Crystal record: Au2PdCuIn2 (C2)

Au2PdCuIn2 was built from Au2AgCuIn2 (C2; itself made from AgIn2 by substitution) by replacing Ag by Pd.

Method
We optimised the atoms and lattice with plane-wave PBEsol in our DFT code, keeping the symmetry. For comparison we relaxed it with the machine-learned potential MACE-MPA-0.

Computing times, on virtual CPUs of a shared AMD EPYC server
Method | k-points | One run
PBEsol (our DFT code) | 8×8×9 | 2.4 min on 1 CPU
r2SCAN-L (VASP) | 8×8×9 | not given
r2SCAN (our DFT code) | 8×8×9 | 2.6 min on 1 CPU
HSE06 (our DFT code) | 7×7×7 | 5 min on 6 CPUs
MACE-MPA-0 | n/a | under 1 s on 1 CPU
One run is the wall time to compute the 6-atom cell from scratch, at fixed geometry with those k-points, plus any analysis of its bands, orbitals and charges, which differs between methods.

PBEsol: This metal's shear constants change too much with the k-mesh or smearing to give. The plasma energy is the unscreened one, from the bands' slopes on the Fermi surface, which was sampled on a fine grid of its own, and not on the k-mesh. It is not the plasmon's energy, which is shifted by transitions between bands. Among metals that have been measured, Drude fits to optical data mostly come within 10% of such values for simple and noble metals. They are up to about 40% lower for transition metals and their compounds, and lower still for strongly correlated ones. The mean over directions is a root mean square. Spin-orbit coupling can matter with Au: in tests on metals with 5d elements, it lowered the plasma energy by 5% typically and 17% at most. The product ρλ of resistivity and mean free path follows from the Fermi surface alone, which was sampled on a fine grid of its own, and not on the k-mesh. It assumes one mean free path λ for all electrons, and gives neither ρ nor λ by itself. The smaller it is, the less resistivity a thin film's or wire's surfaces add. As a guide to real films it is rough: among metals that have been measured, fits to resistivity against thickness match it for some, and are larger for most, at times tenfold. The mean over directions is a harmonic one. Spin-orbit coupling can matter with Au: in tests on W and Pt, it raised ρλ by 10 to 25%.

Properties
Method | Formation energy (eV/atom) | Volume per atom (Å³) | Drude plasma energy (mean over directions), in eV | Resistivity times mean free path, ρλ (mean over directions), in 10⁻¹⁶ Ω m²
PBEsol | −0.198 | 17.42 | 6.28 | 10.5
MACE-MPA-0 | −0.190 | 18.48 | n/a | n/a

It has no band gap in PBEsol. It has none in HSE06 either.

Stability
At 0 K, PBEsol finds no imaginary vibration in a supercell of 48 atoms.

Structure
data_Au2PdCuIn2
_symmetry_space_group_name_H-M 'C2'
_symmetry_Int_Tables_number 5
_cell_length_a 8.487
_cell_length_b 5.644
_cell_length_c 5.186
_cell_angle_alpha 90
_cell_angle_beta 122.7
_cell_angle_gamma 90
loop_
_atom_site_label
_atom_site_fract_x
_atom_site_fract_y
_atom_site_fract_z
Cu1 0 0.0317 0.5
Pd1 0 0.014 0
In1 0.3507 0.1155 0.1028
Au1 0.1929 0.3617 0.4403